Relaxed structures: Sr3InRhO6

In Sr3InRhO6, one Rh atom in 4 was replaced by Ni, Ru or Sn. All runs used one cell of 44 atoms, in which the atoms and the lattice relaxed.

Sr3InRhO6 (R-3c), relaxed in r2SCAN:
{"group": "R-3c", "cell": {"a": 9.632, "c": 11.426}, "sites": [["In", "6a", 0, 0, 0.25], ["O", "36f", 0.0206, 0.1747, 0.385], ["Rh", "6b", 0, 0, 0], ["Sr", "18e", 0, 0.3693, 0.25]]}

Sr3InRhO6 (R-3c), relaxed in PBEsol:
{"group": "R-3c", "cell": {"a": 9.537, "c": 11.441}, "sites": [["In", "6a", 0, 0, 0.25], ["O", "36f", 0.0201, 0.175, 0.3861], ["Rh", "6b", 0, 0, 0], ["Sr", "18e", 0, 0.3685, 0.25]]}

Sr3InRhO6 (R-3c), relaxed in r2SCAN+rVV10:
{"group": "R-3c", "cell": {"a": 9.587, "c": 11.392}, "sites": [["In", "6a", 0, 0, 0.25], ["O", "36f", 0.0209, 0.1754, 0.3851], ["Rh", "6b", 0, 0, 0], ["Sr", "18e", 0, 0.3697, 0.25]]}

Ni substituting for Rh in Sr3InRhO6 (R-3c), 1 in 4, spin-polarized, relaxed in r2SCAN:
{"group": "R-3", "cell": {"a": 9.634, "c": 22.69}, "sites": [["In", "6c", 0, 0, 0.1223], ["In", "6c", 0, 0, 0.3745], ["Ni", "3a", 0, 0, 0], ["O", "18f", 0.0206, 0.1741, 0.8089], ["O", "18f", 0.0206, 0.8469, 0.0548], ["O", "18f", 0.0211, 0.1749, 0.3068], ["O", "18f", 0.0213, 0.8461, 0.5576], ["Rh", "3b", 0, 0, 0.5], ["Rh", "6c", 0, 0, 0.2488], ["Sr", "18f", 0.0004, 0.3694, 0.8753], ["Sr", "18f", 0.0012, 0.6309, 0.6254]]}

Ni substituting for Rh in Sr3InRhO6 (R-3c), 1 in 4, spin-polarized, relaxed in PBEsol:
{"group": "R-3", "cell": {"a": 9.54, "c": 22.707}, "sites": [["In", "6c", 0, 0, 0.1221], ["In", "6c", 0, 0, 0.3745], ["Ni", "3a", 0, 0, 0], ["O", "18f", 0.0201, 0.1742, 0.8086], ["O", "18f", 0.0202, 0.8459, 0.0542], ["O", "18f", 0.0206, 0.1751, 0.3062], ["O", "18f", 0.0209, 0.8453, 0.5571], ["Rh", "3b", 0, 0, 0.5], ["Rh", "6c", 0, 0, 0.2487], ["Sr", "18f", 0.0004, 0.3691, 0.8752], ["Sr", "18f", 0.0011, 0.6315, 0.6254]]}

Ni substituting for Rh in Sr3InRhO6 (R-3c), 1 in 4, spin-polarized, relaxed in r2SCAN+rVV10:
{"group": "R-3", "cell": {"a": 9.589, "c": 22.625}, "sites": [["In", "6c", 0, 0, 0.1223], ["In", "6c", 0, 0, 0.3745], ["Ni", "3a", 0, 0, 0], ["O", "18f", 0.0209, 0.8467, 0.0547], ["O", "18f", 0.021, 0.1748, 0.8089], ["O", "18f", 0.0215, 0.1756, 0.3068], ["O", "18f", 0.0217, 0.8458, 0.5576], ["Rh", "3b", 0, 0, 0.5], ["Rh", "6c", 0, 0, 0.2488], ["Sr", "18f", 0.0003, 0.3698, 0.8753], ["Sr", "18f", 0.0011, 0.6303, 0.6253]]}

Ru substituting for Rh in Sr3InRhO6 (R-3c), 1 in 4, spin-polarized, relaxed in r2SCAN:
{"group": "R-3", "cell": {"a": 9.638, "c": 22.88}, "sites": [["In", "6c", 0, 0, 0.1254], ["In", "6c", 0, 0, 0.3751], ["O", "18f", 0.0202, 0.8457, 0.5574], ["O", "18f", 0.0203, 0.1746, 0.3076], ["O", "18f", 0.0203, 0.8459, 0.0576], ["O", "18f", 0.0205, 0.1748, 0.8071], ["Rh", "3b", 0, 0, 0.5], ["Rh", "6c", 0, 0, 0.2502], ["Ru", "3a", 0, 0, 0], ["Sr", "18f", 0.0002, 0.6313, 0.1251], ["Sr", "18f", 0.001, 0.3693, 0.3751]]}

Ru substituting for Rh in Sr3InRhO6 (R-3c), 1 in 4, spin-polarized, relaxed in PBEsol:
{"group": "R-3", "cell": {"a": 9.54, "c": 22.925}, "sites": [["In", "6c", 0, 0, 0.1257], ["In", "6c", 0, 0, 0.3751], ["O", "18f", 0.0196, 0.8455, 0.057], ["O", "18f", 0.0196, 0.1748, 0.3071], ["O", "18f", 0.0198, 0.8451, 0.5569], ["O", "18f", 0.0199, 0.1752, 0.8063], ["Rh", "3b", 0, 0, 0.5], ["Rh", "6c", 0, 0, 0.2503], ["Ru", "3a", 0, 0, 0], ["Sr", "18f", 0.0003, 0.6323, 0.125], ["Sr", "18f", 0.0009, 0.3684, 0.3751]]}

Sn substituting for Rh in Sr3InRhO6 (R-3c), 1 in 4, relaxed in r2SCAN:
{"group": "R-3", "cell": {"a": 9.713, "c": 23.0}, "sites": [["In", "6c", 0, 0, 0.1273], ["In", "6c", 0, 0, 0.3756], ["O", "18f", 0.0184, 0.8449, 0.5569], ["O", "18f", 0.0202, 0.174, 0.3073], ["O", "18f", 0.0204, 0.1753, 0.8064], ["O", "18f", 0.0218, 0.8435, 0.0557], ["Rh", "3b", 0, 0, 0.5], ["Rh", "6c", 0, 0, 0.2505], ["Sn", "3a", 0, 0, 0], ["Sr", "18f", 0.0013, 0.6333, 0.1254], ["Sr", "18f", 0.0094, 0.3696, 0.3757]]}

Sn substituting for Rh in Sr3InRhO6 (R-3c), 1 in 4, relaxed in PBEsol:
{"group": "R-3", "cell": {"a": 9.625, "c": 23.005}, "sites": [["In", "6c", 0, 0, 0.1269], ["In", "6c", 0, 0, 0.3755], ["O", "18f", 0.0176, 0.8439, 0.5563], ["O", "18f", 0.0197, 0.1743, 0.3066], ["O", "18f", 0.0203, 0.1752, 0.8061], ["O", "18f", 0.0223, 0.8416, 0.0557], ["Rh", "3b", 0, 0, 0.5], ["Rh", "6c", 0, 0, 0.2503], ["Sn", "3a", 0, 0, 0], ["Sr", "18f", 0.0013, 0.6335, 0.1256], ["Sr", "18f", 0.0099, 0.369, 0.3757]]}

Sn substituting for Rh in Sr3InRhO6 (R-3c), 1 in 4, relaxed in r2SCAN+rVV10:
{"group": "R-3", "cell": {"a": 9.666, "c": 22.935}, "sites": [["In", "6c", 0, 0, 0.1272], ["In", "6c", 0, 0, 0.3755], ["O", "18f", 0.019, 0.8447, 0.5569], ["O", "18f", 0.0203, 0.1746, 0.3073], ["O", "18f", 0.0207, 0.176, 0.8064], ["O", "18f", 0.0223, 0.8431, 0.0556], ["Rh", "3b", 0, 0, 0.5], ["Rh", "6c", 0, 0, 0.2505], ["Sn", "3a", 0, 0, 0], ["Sr", "18f", 0.0011, 0.6327, 0.1254], ["Sr", "18f", 0.0091, 0.3699, 0.3757]]}
